Relaxed structures: LaRuCo2

In LaRuCo2, one La atom in 8 was replaced by Ca or Ba. All runs used one cell of 32 atoms, in which the atoms and the lattice relaxed.

LaRuCo2 (R3m), spin-polarized, relaxed in PBEsol:
{"group": "R3m", "cell": {"a": 4.129, "c": 14.809}, "sites": [["Co", "3a", 0, 0, 0.4996], ["Co", "3a", 0, 0, 0.8139], ["La", "3a", 0, 0, 0.0004], ["Ru", "3a", 0, 0, 0.1863]]}

Ca substituting for La in LaRuCo2 (R3m), 1 in 8, spin-polarized, relaxed in PBEsol:
{"group": "R3m", "cell": {"a": 8.233, "c": 29.693}, "sites": [["Ca", "3a", 0, 0, 0.9999], ["Co", "3a", 0, 0, 0.2496], ["Co", "3a", 0, 0, 0.4068], ["Co", "3a", 0, 0, 0.7491], ["Co", "3a", 0, 0, 0.906], ["Co", "9b", 0.0009, 0.5004, 0.75], ["Co", "9b", 0.1667, 0.3334, 0.2401], ["Co", "9b", 0.167, 0.3339, 0.5831], ["Co", "9b", 0.1676, 0.3351, 0.7402], ["La", "3a", 0, 0, 0.5002], ["La", "9b", 0, 0.5, 0.5003], ["La", "9b", 0.0003, 0.5001, 0.0001], ["Ru", "3a", 0, 0, 0.0953], ["Ru", "3a", 0, 0, 0.5932], ["Ru", "9b", 0.0003, 0.5001, 0.5933], ["Ru", "9b", 0.1668, 0.3336, 0.4266]]}

Ba substituting for La in LaRuCo2 (R3m), 1 in 8, spin-polarized, relaxed in PBEsol:
{"group": "R3m", "cell": {"a": 8.248, "c": 30.028}, "sites": [["Ba", "3a", 0, 0, 0.0005], ["Co", "3a", 0, 0, 0.2495], ["Co", "3a", 0, 0, 0.4067], ["Co", "3a", 0, 0, 0.7486], ["Co", "3a", 0, 0, 0.9035], ["Co", "9b", 0.0005, 0.5002, 0.752], ["Co", "9b", 0.0005, 0.5003, 0.2479], ["Co", "9b", 0.1668, 0.3337, 0.7417], ["Co", "9b", 0.1671, 0.3343, 0.2402], ["La", "3a", 0, 0, 0.5001], ["La", "9b", 0.0006, 0.5003, 0], ["La", "9b", 0.1667, 0.3334, 0.8335], ["Ru", "3a", 0, 0, 0.0981], ["Ru", "3a", 0, 0, 0.5934], ["Ru", "9b", 0.0001, 0.5, 0.0929], ["Ru", "9b", 0.1669, 0.3338, 0.9251]]}
